Relaxed structures: BaSe

In BaSe, every Se atom was replaced by S or Te. Each began in the structure of BaSe, and the atoms and the lattice relaxed within its symmetry.

BaTe (Fm-3m), held on the lattice of BaSe, relaxed in r2SCAN (VASP):
{"group": "Fm-3m", "cell": {"a": 6.645}, "sites": [["Ba", "4a", 0, 0, 0], ["Te", "4b", 0, 0, 0.5]]}

BaTe (Fm-3m), held on the lattice of BaSe, relaxed in PBE (ABINIT):
{"group": "Fm-3m", "cell": {"a": 6.679}, "sites": [["Ba", "4a", 0, 0, 0], ["Te", "4b", 0, 0, 0.5]]}
